Crystal record: ZrWMo4N6 (P3m1)

The starting structure is that of MoN (P6_3/mmc), with 1/6 of the Mo replaced by Zr and 1/6 of the Mo replaced by W in one ordered arrangement.

Method
PBEsol: plane-wave DFT (VASP), gave the structure
PET-MAD-S 1.6: machine-learned potential, relaxed for itself
r2SCAN: meta-GGA DFT (VASP), relaxed for itself

Computing times, on virtual CPUs of a shared server
Method | k-points | One run
PBEsol (VASP) | 14×14×2 | 4.3 min on 1 CPU
r2SCAN (VASP) | 14×14×2 | 1.9 min on 8 CPUs
PET-MAD-S 1.6 | n/a | under 1 s on 1 CPU
One run is the wall time to compute the 12-atom cell from scratch, at fixed geometry with those k-points, plus any analysis of its bands, orbitals and charges, which differs between methods.

A machine-learned potential finds that this structure, once disturbed, distorts and gains at least 13 meV per atom. The density of states is a broadened average over interpolated bands, and can be 20% or more from the value at the Fermi level itself. The k-mesh alone can make changes of about 3% in the density of states, so its trend here is hardly resolved.

Structure
The crystal is trigonal (P3m1). Its primitive cell in POSCAR format:
ZrWMo4N6
1.0
2.4803 1.432 0
-2.4803 1.432 0
0 0 17.1563
N Zr Mo W
6 1 4 1
Direct
0.6667 0.3333 0.0847
0.3333 0.6667 0.2487
0.6667 0.3333 0.4118
0.3333 0.6667 0.5744
0.6667 0.3333 0.7582
0.3333 0.6667 0.9219
0 0 0.6661
0 0 0.168
0 0 0.3312
0 0 0.495
0 0 0.8372
0 0 0.0028

Stability
At 0 K, PET-MAD-S 1.6 finds it unstable, with imaginary vibration in a supercell of 48 atoms (down to 228i cm⁻¹).

Properties
Property | Method and value
Formation energy (eV/atom) | PBEsol gives −0.730, PET-MAD-S 1.6 gives −0.617
Volume per atom (Å³) | PBEsol gives 10.16, PET-MAD-S 1.6 gives 10.37, r2SCAN gives 10.37
Bulk modulus (GPa) | PET-MAD-S 1.6 gives 295
Density of states within 0.4 eV of E_F (states/eV per atom) | PBEsol gives 0.41, r2SCAN gives 0.41

It has no band gap in PBEsol.